Relaxed structures: RuAl2

Biaxial strain was applied to RuAl2 in the (100) plane. Positive strain is tensile. The atoms and the rest of the lattice relaxed, so that the only stress is the imposed one.

RuAl2 (Fddd), relaxed in HSEsol (VASP):
{"group": "Fddd", "origin": 2, "cell": {"a": 4.668, "b": 7.917, "c": 8.706}, "sites": [["Al", "16f", 0.125, 0.2965, 0.125], ["Ru", "8b", 0.125, 0.125, 0.625]]}

RuAl2 (Fddd), -1% biaxial strain in the (100) plane, relaxed in r2SCAN (our DFT code):
{"group": "Fddd", "origin": 2, "cell": {"a": 4.73, "b": 7.9, "c": 8.695}, "sites": [["Al", "16f", 0.125, 0.2964, 0.125], ["Ru", "8b", 0.125, 0.125, 0.625]]}

RuAl2 (Fddd), -1% biaxial strain in the (100) plane, relaxed in PBEsol (our DFT code):
{"group": "Fddd", "origin": 2, "cell": {"a": 4.726, "b": 7.896, "c": 8.682}, "sites": [["Al", "16f", 0.125, 0.2965, 0.125], ["Ru", "8b", 0.125, 0.125, 0.625]]}

RuAl2 (Fddd), -1% biaxial strain in the (100) plane, relaxed in LDA (GPAW):
{"group": "Fddd", "origin": 2, "cell": {"a": 4.694, "b": 7.848, "c": 8.622}, "sites": [["Al", "16f", 0.125, 0.2965, 0.125], ["Ru", "8b", 0.125, 0.125, 0.625]]}

RuAl2 (Fddd), -1% biaxial strain in the (100) plane, relaxed in r2SCAN+SOC (our DFT code):
{"group": "Fddd", "origin": 2, "cell": {"a": 4.73, "b": 7.9, "c": 8.696}, "sites": [["Al", "16f", 0.125, 0.2964, 0.125], ["Ru", "8b", 0.125, 0.125, 0.625]]}

RuAl2 (Fddd), -1% biaxial strain in the (100) plane, relaxed in HSE06 (our DFT code):
{"group": "Fddd", "origin": 2, "cell": {"a": 4.715, "b": 7.886, "c": 8.662}, "sites": [["Al", "16f", 0.125, 0.297, 0.125], ["Ru", "8b", 0.125, 0.125, 0.625]]}

RuAl2 (Fddd), -1% biaxial strain in the (100) plane, relaxed in HSEsol (VASP):
{"group": "Fddd", "origin": 2, "cell": {"a": 4.691, "b": 7.838, "c": 8.62}, "sites": [["Al", "16f", 0.125, 0.2969, 0.125], ["Ru", "8b", 0.125, 0.125, 0.625]]}

RuAl2 (Fddd), -1% biaxial strain in the (100) plane, relaxed in rev-vdW-DF2 (CP2K):
{"group": "Fddd", "origin": 2, "cell": {"a": 4.749, "b": 7.964, "c": 8.73}, "sites": [["Al", "16f", 0.125, 0.2962, 0.125], ["Ru", "8b", 0.125, 0.125, 0.625]]}

RuAl2 (Fddd), -0.5% biaxial strain in the (100) plane, relaxed in r2SCAN (our DFT code):
{"group": "Fddd", "origin": 2, "cell": {"a": 4.718, "b": 7.94, "c": 8.739}, "sites": [["Al", "16f", 0.125, 0.2962, 0.125], ["Ru", "8b", 0.125, 0.125, 0.625]]}

RuAl2 (Fddd), -0.5% biaxial strain in the (100) plane, relaxed in PBEsol (our DFT code):
{"group": "Fddd", "origin": 2, "cell": {"a": 4.714, "b": 7.936, "c": 8.726}, "sites": [["Al", "16f", 0.125, 0.2963, 0.125], ["Ru", "8b", 0.125, 0.125, 0.625]]}

RuAl2 (Fddd), -0.5% biaxial strain in the (100) plane, relaxed in LDA (GPAW):
{"group": "Fddd", "origin": 2, "cell": {"a": 4.682, "b": 7.887, "c": 8.665}, "sites": [["Al", "16f", 0.125, 0.2963, 0.125], ["Ru", "8b", 0.125, 0.125, 0.625]]}

RuAl2 (Fddd), -0.5% biaxial strain in the (100) plane, relaxed in r2SCAN+SOC (our DFT code):
{"group": "Fddd", "origin": 2, "cell": {"a": 4.718, "b": 7.94, "c": 8.74}, "sites": [["Al", "16f", 0.125, 0.2962, 0.125], ["Ru", "8b", 0.125, 0.125, 0.625]]}

RuAl2 (Fddd), -0.5% biaxial strain in the (100) plane, relaxed in HSE06 (our DFT code):
{"group": "Fddd", "origin": 2, "cell": {"a": 4.703, "b": 7.926, "c": 8.706}, "sites": [["Al", "16f", 0.125, 0.2967, 0.125], ["Ru", "8b", 0.125, 0.125, 0.625]]}

RuAl2 (Fddd), -0.5% biaxial strain in the (100) plane, relaxed in HSEsol (VASP):
{"group": "Fddd", "origin": 2, "cell": {"a": 4.679, "b": 7.877, "c": 8.663}, "sites": [["Al", "16f", 0.125, 0.2967, 0.125], ["Ru", "8b", 0.125, 0.125, 0.625]]}

RuAl2 (Fddd), -0.5% biaxial strain in the (100) plane, relaxed in rev-vdW-DF2 (CP2K):
{"group": "Fddd", "origin": 2, "cell": {"a": 4.736, "b": 8.004, "c": 8.774}, "sites": [["Al", "16f", 0.125, 0.296, 0.125], ["Ru", "8b", 0.125, 0.125, 0.625]]}

RuAl2 (Fddd), +0.5% biaxial strain in the (100) plane, relaxed in r2SCAN (our DFT code):
{"group": "Fddd", "origin": 2, "cell": {"a": 4.695, "b": 8.019, "c": 8.827}, "sites": [["Al", "16f", 0.125, 0.2957, 0.125], ["Ru", "8b", 0.125, 0.125, 0.625]]}

RuAl2 (Fddd), +0.5% biaxial strain in the (100) plane, relaxed in PBEsol (our DFT code):
{"group": "Fddd", "origin": 2, "cell": {"a": 4.689, "b": 8.016, "c": 8.813}, "sites": [["Al", "16f", 0.125, 0.2958, 0.125], ["Ru", "8b", 0.125, 0.125, 0.625]]}

RuAl2 (Fddd), +0.5% biaxial strain in the (100) plane, relaxed in LDA (GPAW):
{"group": "Fddd", "origin": 2, "cell": {"a": 4.657, "b": 7.967, "c": 8.752}, "sites": [["Al", "16f", 0.125, 0.2959, 0.125], ["Ru", "8b", 0.125, 0.125, 0.625]]}

RuAl2 (Fddd), +0.5% biaxial strain in the (100) plane, relaxed in r2SCAN+SOC (our DFT code):
{"group": "Fddd", "origin": 2, "cell": {"a": 4.695, "b": 8.02, "c": 8.828}, "sites": [["Al", "16f", 0.125, 0.2957, 0.125], ["Ru", "8b", 0.125, 0.125, 0.625]]}

RuAl2 (Fddd), +0.5% biaxial strain in the (100) plane, relaxed in HSE06 (our DFT code):
{"group": "Fddd", "origin": 2, "cell": {"a": 4.68, "b": 8.006, "c": 8.794}, "sites": [["Al", "16f", 0.125, 0.2962, 0.125], ["Ru", "8b", 0.125, 0.125, 0.625]]}

RuAl2 (Fddd), +0.5% biaxial strain in the (100) plane, relaxed in HSEsol (VASP):
{"group": "Fddd", "origin": 2, "cell": {"a": 4.656, "b": 7.956, "c": 8.75}, "sites": [["Al", "16f", 0.125, 0.2962, 0.125], ["Ru", "8b", 0.125, 0.125, 0.625]]}

RuAl2 (Fddd), +0.5% biaxial strain in the (100) plane, relaxed in rev-vdW-DF2 (CP2K):
{"group": "Fddd", "origin": 2, "cell": {"a": 4.712, "b": 8.084, "c": 8.862}, "sites": [["Al", "16f", 0.125, 0.2956, 0.125], ["Ru", "8b", 0.125, 0.125, 0.625]]}

RuAl2 (Fddd), +1% biaxial strain in the (100) plane, relaxed in r2SCAN (our DFT code):
{"group": "Fddd", "origin": 2, "cell": {"a": 4.683, "b": 8.059, "c": 8.871}, "sites": [["Al", "16f", 0.125, 0.2955, 0.125], ["Ru", "8b", 0.125, 0.125, 0.625]]}

RuAl2 (Fddd), +1% biaxial strain in the (100) plane, relaxed in PBEsol (our DFT code):
{"group": "Fddd", "origin": 2, "cell": {"a": 4.677, "b": 8.055, "c": 8.857}, "sites": [["Al", "16f", 0.125, 0.2956, 0.125], ["Ru", "8b", 0.125, 0.125, 0.625]]}

RuAl2 (Fddd), +1% biaxial strain in the (100) plane, relaxed in LDA (GPAW):
{"group": "Fddd", "origin": 2, "cell": {"a": 4.644, "b": 8.006, "c": 8.796}, "sites": [["Al", "16f", 0.125, 0.2956, 0.125], ["Ru", "8b", 0.125, 0.125, 0.625]]}

RuAl2 (Fddd), +1% biaxial strain in the (100) plane, relaxed in r2SCAN+SOC (our DFT code):
{"group": "Fddd", "origin": 2, "cell": {"a": 4.683, "b": 8.059, "c": 8.872}, "sites": [["Al", "16f", 0.125, 0.2955, 0.125], ["Ru", "8b", 0.125, 0.125, 0.625]]}

RuAl2 (Fddd), +1% biaxial strain in the (100) plane, relaxed in HSE06 (our DFT code):
{"group": "Fddd", "origin": 2, "cell": {"a": 4.669, "b": 8.045, "c": 8.837}, "sites": [["Al", "16f", 0.125, 0.2959, 0.125], ["Ru", "8b", 0.125, 0.125, 0.625]]}

RuAl2 (Fddd), +1% biaxial strain in the (100) plane, relaxed in HSEsol (VASP):
{"group": "Fddd", "origin": 2, "cell": {"a": 4.645, "b": 7.996, "c": 8.794}, "sites": [["Al", "16f", 0.125, 0.296, 0.125], ["Ru", "8b", 0.125, 0.125, 0.625]]}

RuAl2 (Fddd), +1% biaxial strain in the (100) plane, relaxed in rev-vdW-DF2 (CP2K):
{"group": "Fddd", "origin": 2, "cell": {"a": 4.7, "b": 8.125, "c": 8.906}, "sites": [["Al", "16f", 0.125, 0.2953, 0.125], ["Ru", "8b", 0.125, 0.125, 0.625]]}

RuAl2 (Fddd), +1% biaxial strain in the (100) plane, other dimensions held, relaxed in r2SCAN (our DFT code):
{"group": "Fddd", "origin": 2, "cell": {"a": 4.707, "b": 8.059, "c": 8.871}, "sites": [["Al", "16f", 0.125, 0.2958, 0.125], ["Ru", "8b", 0.125, 0.125, 0.625]]}

RuAl2 (Fddd), +1% biaxial strain in the (100) plane, other dimensions held, relaxed in PBEsol (our DFT code):
{"group": "Fddd", "origin": 2, "cell": {"a": 4.701, "b": 8.055, "c": 8.857}, "sites": [["Al", "16f", 0.125, 0.2959, 0.125], ["Ru", "8b", 0.125, 0.125, 0.625]]}

RuAl2 (Fddd), +1% biaxial strain in the (100) plane, other dimensions held, relaxed in LDA (GPAW):
{"group": "Fddd", "origin": 2, "cell": {"a": 4.669, "b": 8.006, "c": 8.796}, "sites": [["Al", "16f", 0.125, 0.2959, 0.125], ["Ru", "8b", 0.125, 0.125, 0.625]]}

RuAl2 (Fddd), +1% biaxial strain in the (100) plane, other dimensions held, relaxed in r2SCAN+SOC (our DFT code):
{"group": "Fddd", "origin": 2, "cell": {"a": 4.706, "b": 8.059, "c": 8.872}, "sites": [["Al", "16f", 0.125, 0.2958, 0.125], ["Ru", "8b", 0.125, 0.125, 0.625]]}

RuAl2 (Fddd), +1% biaxial strain in the (100) plane, other dimensions held, relaxed in HSE06 (our DFT code):
{"group": "Fddd", "origin": 2, "cell": {"a": 4.692, "b": 8.045, "c": 8.837}, "sites": [["Al", "16f", 0.125, 0.2963, 0.125], ["Ru", "8b", 0.125, 0.125, 0.625]]}

RuAl2 (Fddd), +1% biaxial strain in the (100) plane, other dimensions held, relaxed in HSEsol (VASP):
{"group": "Fddd", "origin": 2, "cell": {"a": 4.668, "b": 7.996, "c": 8.794}, "sites": [["Al", "16f", 0.125, 0.2963, 0.125], ["Ru", "8b", 0.125, 0.125, 0.625]]}

RuAl2 (Fddd), +1% biaxial strain in the (100) plane, other dimensions held, relaxed in rev-vdW-DF2 (CP2K):
{"group": "Fddd", "origin": 2, "cell": {"a": 4.724, "b": 8.125, "c": 8.906}, "sites": [["Al", "16f", 0.125, 0.2956, 0.125], ["Ru", "8b", 0.125, 0.125, 0.625]]}
